Relaxed structures: Hg4Zn12SeS15

A second Se atom was put on S sites at different distances from the first, in Se-doped HgZn3S4. All runs used one cell of 32 atoms, in which the atoms and the lattice relaxed.

Hg4Zn12SeS15 (Cm), relaxed in HSE06:
{"group": "Cm", "cell": {"a": 12.9, "b": 15.665, "c": 9.384, "beta": 133.36}, "sites": [["Hg", "4b", 0.0835, 0.1254, 0.1598], ["Hg", "4b", 0.0863, 0.375, 0.1649], ["S", "2a", 0.0172, 0.5, 0.6673], ["S", "2a", 0.1042, 0.5, 0.351], ["S", "2a", 0.1083, 0, 0.351], ["S", "4b", 0.0183, 0.2504, 0.668], ["S", "4b", 0.1081, 0.2497, 0.3537], ["S", "4b", 0.2813, 0.3745, 0.1627], ["S", "4b", 0.2836, 0.1262, 0.1677], ["S", "4b", 0.3394, 0.3742, 0.8158], ["S", "4b", 0.3438, 0.1256, 0.8172], ["Se", "2a", 0.0183, 0, 0.6685], ["Zn", "2a", 0.3269, 0.5, 0.6681], ["Zn", "2a", 0.333, 0, 0.668], ["Zn", "2a", 0.4164, 0.5, 0.3288], ["Zn", "2a", 0.417, 0, 0.3387], ["Zn", "4b", 0.1611, 0.375, 0.8262], ["Zn", "4b", 0.1692, 0.129, 0.8339], ["Zn", "4b", 0.3343, 0.2502, 0.668], ["Zn", "4b", 0.4206, 0.2506, 0.3414]]}

Hg4Zn12SeS15 (Cm), relaxed in PBEsol:
{"group": "Cm", "cell": {"a": 12.77, "b": 15.455, "c": 9.279, "beta": 133.4}, "sites": [["Hg", "4b", 0.0837, 0.1254, 0.1588], ["Hg", "4b", 0.0868, 0.375, 0.1645], ["S", "2a", 0.0167, 0.5, 0.6674], ["S", "2a", 0.1041, 0.5, 0.3525], ["S", "2a", 0.1085, 0, 0.3527], ["S", "4b", 0.0178, 0.2504, 0.668], ["S", "4b", 0.1082, 0.2496, 0.3555], ["S", "4b", 0.2821, 0.3744, 0.1622], ["S", "4b", 0.2844, 0.1262, 0.1675], ["S", "4b", 0.3381, 0.3742, 0.8144], ["S", "4b", 0.3428, 0.1256, 0.816], ["Se", "2a", 0.0179, 0, 0.6687], ["Zn", "2a", 0.327, 0.5, 0.6685], ["Zn", "2a", 0.3335, 0, 0.6686], ["Zn", "2a", 0.4164, 0.5, 0.3289], ["Zn", "2a", 0.4169, 0, 0.3393], ["Zn", "4b", 0.1606, 0.375, 0.8255], ["Zn", "4b", 0.1693, 0.1292, 0.8337], ["Zn", "4b", 0.3348, 0.2503, 0.6684], ["Zn", "4b", 0.4207, 0.2507, 0.3421]]}

Hg4Zn12SeS15 (Cm), relaxed in r2SCAN:
{"group": "Cm", "cell": {"a": 12.862, "b": 15.55, "c": 9.346, "beta": 133.38}, "sites": [["Hg", "4b", 0.0838, 0.1254, 0.1582], ["Hg", "4b", 0.0872, 0.375, 0.1644], ["S", "2a", 0.0164, 0.5, 0.6674], ["S", "2a", 0.1043, 0.5, 0.3532], ["S", "2a", 0.1087, 0, 0.3533], ["S", "4b", 0.0175, 0.2504, 0.668], ["S", "4b", 0.1084, 0.2496, 0.3561], ["S", "4b", 0.2826, 0.3745, 0.1623], ["S", "4b", 0.2849, 0.1262, 0.1675], ["S", "4b", 0.3377, 0.3742, 0.8141], ["S", "4b", 0.3425, 0.1256, 0.8159], ["Se", "2a", 0.0175, 0, 0.6685], ["Zn", "2a", 0.3267, 0.5, 0.6682], ["Zn", "2a", 0.3331, 0, 0.6684], ["Zn", "2a", 0.417, 0.5, 0.3295], ["Zn", "2a", 0.4173, 0, 0.3395], ["Zn", "4b", 0.1605, 0.375, 0.8254], ["Zn", "4b", 0.169, 0.1291, 0.8335], ["Zn", "4b", 0.3343, 0.2502, 0.6682], ["Zn", "4b", 0.4211, 0.2507, 0.3424]]}

Hg2Zn6SeS7 (Cm), close pair, relaxed in HSE06:
{"group": "Cm", "cell": {"a": 12.941, "b": 15.7, "c": 9.409, "beta": 133.31}, "sites": [["Hg", "4b", 0.4146, 0.1256, 0.8328], ["Hg", "4b", 0.417, 0.372, 0.8472], ["S", "2a", 0.3956, 0, 0.6478], ["S", "2a", 0.4797, 0, 0.3305], ["S", "4b", 0.1548, 0.374, 0.1806], ["S", "4b", 0.162, 0.1268, 0.1867], ["S", "4b", 0.2149, 0.3733, 0.8331], ["S", "4b", 0.2213, 0.1262, 0.8382], ["S", "4b", 0.3918, 0.2509, 0.6457], ["S", "4b", 0.4817, 0.2496, 0.3325], ["Se", "2a", 0.3919, 0.5, 0.6489], ["Se", "2a", 0.4824, 0.5, 0.3298], ["Zn", "2a", 0.0833, 0.5, 0.6614], ["Zn", "2a", 0.0921, 0, 0.6728], ["Zn", "2a", 0.1575, 0.5, 0.32], ["Zn", "2a", 0.1737, 0, 0.3307], ["Zn", "4b", 0.079, 0.2489, 0.6586], ["Zn", "4b", 0.1659, 0.2504, 0.3335], ["Zn", "4b", 0.3309, 0.371, 0.1673], ["Zn", "4b", 0.338, 0.1256, 0.1728]]}

Hg2Zn6SeS7 (Cm), close pair, relaxed in PBEsol:
{"group": "Cm", "cell": {"a": 12.812, "b": 15.488, "c": 9.304, "beta": 133.34}, "sites": [["Hg", "4b", 0.4141, 0.1257, 0.833], ["Hg", "4b", 0.4167, 0.3717, 0.8487], ["S", "2a", 0.3956, 0, 0.6462], ["S", "2a", 0.48, 0, 0.3304], ["S", "4b", 0.1557, 0.374, 0.1817], ["S", "4b", 0.1634, 0.1269, 0.1882], ["S", "4b", 0.2139, 0.3733, 0.8333], ["S", "4b", 0.2208, 0.1264, 0.8387], ["S", "4b", 0.3916, 0.2512, 0.6439], ["S", "4b", 0.4822, 0.2497, 0.3325], ["Se", "2a", 0.3917, 0.5, 0.6472], ["Se", "2a", 0.4829, 0.5, 0.3297], ["Zn", "2a", 0.0834, 0.5, 0.6608], ["Zn", "2a", 0.0925, 0, 0.6728], ["Zn", "2a", 0.1567, 0.5, 0.319], ["Zn", "2a", 0.1735, 0, 0.3301], ["Zn", "4b", 0.0788, 0.2487, 0.6578], ["Zn", "4b", 0.1653, 0.2504, 0.333], ["Zn", "4b", 0.3309, 0.3708, 0.1676], ["Zn", "4b", 0.3385, 0.1256, 0.1735]]}

Hg2Zn6SeS7 (Cm), close pair, relaxed in r2SCAN:
{"group": "Cm", "cell": {"a": 12.904, "b": 15.583, "c": 9.369, "beta": 133.32}, "sites": [["Hg", "4b", 0.4137, 0.1256, 0.8331], ["Hg", "4b", 0.4167, 0.3718, 0.8491], ["S", "2a", 0.3954, 0, 0.6454], ["S", "2a", 0.4804, 0, 0.3304], ["S", "4b", 0.156, 0.3741, 0.1817], ["S", "4b", 0.1638, 0.1268, 0.1884], ["S", "4b", 0.2135, 0.3733, 0.8332], ["S", "4b", 0.2201, 0.1263, 0.8386], ["S", "4b", 0.3915, 0.2511, 0.6433], ["S", "4b", 0.4825, 0.2497, 0.3324], ["Se", "2a", 0.3916, 0.5, 0.6472], ["Se", "2a", 0.4832, 0.5, 0.3298], ["Zn", "2a", 0.0829, 0.5, 0.6604], ["Zn", "2a", 0.0916, 0, 0.6723], ["Zn", "2a", 0.1576, 0.5, 0.3197], ["Zn", "2a", 0.1738, 0, 0.3304], ["Zn", "4b", 0.0784, 0.2488, 0.6576], ["Zn", "4b", 0.1659, 0.2505, 0.3333], ["Zn", "4b", 0.331, 0.371, 0.1677], ["Zn", "4b", 0.3386, 0.1256, 0.1735]]}

Hg2Zn6SeS7 (P1), middle pair, relaxed in HSE06:
32
Lattice="-6.4638 -0.0005 6.8394 6.4787 0.0003 6.8535 -6.4708 7.8487 -0.0071" pbc="T T T"
S -5.587 5.879 1.241
S -2.361 3.932 2.259
Zn -6.383 7.837 2.276
Se -5.574 3.917 4.42
S 0.901 3.929 4.418
S -5.542 7.84 4.434
Zn -3.131 3.914 4.514
Zn -3.205 7.841 4.523
Zn -3.262 0.009 4.591
S -2.553 1.96 5.735
Hg -0.017 1.954 5.704
S -9.077 5.886 5.728
S -2.551 5.878 5.701
Hg -0.014 5.888 5.737
Hg -6.552 1.924 5.794
Hg -6.553 5.928 5.757
Zn -3.206 1.953 8.025
Zn 3.21 2.027 7.995
Zn -3.261 5.832 7.972
Zn -9.678 5.885 8.033
S -5.574 1.958 8.119
S 0.844 1.967 8.085
S -5.621 5.893 8.109
Zn -0.039 3.929 9.04
Zn 0.016 0.011 9.129
Se 4.096 0.001 9.123
Zn -6.448 3.921 9.104
S -2.402 3.918 9.102
S -8.84 7.847 9.117
S 0.884 0.008 11.288
Zn -3.218 3.935 11.352
S -2.596 1.973 12.548

Hg2Zn6SeS7 (P1), middle pair, relaxed in PBEsol:
32
Lattice="-6.3978 -0.0005 6.7578 6.4158 0.0002 6.7747 -6.4064 7.7429 -0.0087" pbc="T T T"
S -5.523 5.799 1.234
S -2.33 3.878 2.231
Zn -6.319 7.731 2.245
Se -5.508 3.862 4.357
S 0.902 3.877 4.354
S -5.474 7.731 4.37
Zn -3.228 0.01 4.535
Zn -3.092 3.861 4.456
Zn -3.168 7.735 4.464
Hg -0.023 1.926 5.639
S -2.534 5.799 5.635
Hg -6.499 1.894 5.735
S -2.537 1.934 5.671
S -9.002 5.806 5.661
Hg -0.02 5.81 5.676
Hg -6.501 5.851 5.694
Zn -3.171 1.927 7.935
Zn 3.177 2.003 7.905
Zn -9.578 5.805 7.942
Zn -3.229 5.751 7.878
S -5.507 1.932 8.032
S 0.843 1.94 7.998
S -5.557 5.814 8.021
Zn -0.041 3.877 8.929
Zn 0.015 0.011 9.018
Se 4.064 0.001 9.016
Zn -6.384 3.867 8.991
S -2.371 3.866 8.994
S -8.743 7.742 9.007
S 0.886 0.011 11.143
Zn -3.18 3.883 11.213
S -2.583 1.947 12.401

Hg2Zn6SeS7 (P1), middle pair, relaxed in r2SCAN:
32
Lattice="-6.4421 -0.0006 6.8062 6.4637 0.0003 6.8266 -6.4524 7.7902 -0.0104" pbc="T T T"
S -5.56 5.834 1.244
S -2.343 3.902 2.247
Zn -6.361 7.779 2.262
Se -5.547 3.886 4.387
S 0.911 3.901 4.382
S -5.509 7.78 4.396
Zn -3.121 3.885 4.487
Zn -3.192 7.782 4.495
Zn -3.254 0.01 4.564
S -2.561 1.946 5.711
Hg -0.028 1.938 5.681
S -9.07 5.842 5.7
S -2.557 5.834 5.676
Hg -0.023 5.845 5.721
Hg -6.55 5.887 5.734
Hg -6.548 1.906 5.779
Zn -3.248 5.788 7.938
Zn -3.19 1.939 7.993
Zn 3.203 2.013 7.965
Zn -9.645 5.841 7.998
S -5.542 1.944 8.092
S 0.854 1.952 8.058
S -5.591 5.849 8.078
Zn -0.033 3.899 9
Zn 0.022 0.011 9.087
Se 4.1 0.002 9.085
Zn -6.424 3.892 9.058
S -2.38 3.889 9.06
S -8.799 7.788 9.072
S 0.898 0.009 11.222
Zn -3.205 3.906 11.293
S -2.602 1.96 12.492

Hg2Zn6SeS7 (Pm), far pair, relaxed in HSE06:
{"group": "Pm", "cell": {"a": 6.471, "b": 7.859, "c": 6.839, "beta": 90.05}, "sites": [["Hg", "2c", 0.0086, 0.2508, 0.8372], ["S", "1a", 0.8614, 0, 0.6515], ["S", "1b", 0.3683, 0.5, 0.3322], ["S", "1b", 0.8633, 0.5, 0.6461], ["S", "2c", 0.3999, 0.2534, 0.8345], ["S", "2c", 0.8666, 0.2527, 0.1826], ["Se", "1a", 0.3664, 0, 0.3323], ["Zn", "1a", 0.5011, 0, 0.6724], ["Zn", "1a", 0.9837, 0, 0.332], ["Zn", "1b", 0.0011, 0.5, 0.3321], ["Zn", "1b", 0.5013, 0.5, 0.6572], ["Zn", "2c", 0.5017, 0.2581, 0.1677]]}

Hg2Zn6SeS7 (Pm), far pair, relaxed in PBEsol:
{"group": "Pm", "cell": {"a": 6.407, "b": 7.754, "c": 6.759, "beta": 90.06}, "sites": [["Hg", "2c", 0.0102, 0.2508, 0.8378], ["S", "1a", 0.8599, 0, 0.65], ["S", "1b", 0.3673, 0.5, 0.3324], ["S", "1b", 0.8619, 0.5, 0.6444], ["S", "2c", 0.4018, 0.2536, 0.8348], ["S", "2c", 0.8656, 0.2528, 0.1838], ["Se", "1a", 0.3653, 0, 0.3322], ["Zn", "1a", 0.5006, 0, 0.6724], ["Zn", "1a", 0.9834, 0, 0.3315], ["Zn", "1b", 0.0017, 0.5, 0.3317], ["Zn", "1b", 0.5009, 0.5, 0.6564], ["Zn", "2c", 0.5019, 0.2585, 0.1681]]}

Hg2Zn6SeS7 (Pm), far pair, relaxed in r2SCAN:
{"group": "Pm", "cell": {"a": 6.454, "b": 7.802, "c": 6.808, "beta": 90.08}, "sites": [["Hg", "2c", 0.011, 0.2508, 0.8381], ["S", "1a", 0.8595, 0, 0.6493], ["S", "1b", 0.3668, 0.5, 0.3322], ["S", "1b", 0.8615, 0.5, 0.6438], ["S", "2c", 0.4028, 0.2535, 0.8348], ["S", "2c", 0.865, 0.2527, 0.184], ["Se", "1a", 0.3647, 0, 0.3323], ["Zn", "1a", 0.5012, 0, 0.6718], ["Zn", "1a", 0.9832, 0, 0.3318], ["Zn", "1b", 0.001, 0.5, 0.332], ["Zn", "1b", 0.5014, 0.5, 0.6562], ["Zn", "2c", 0.5017, 0.2582, 0.1683]]}
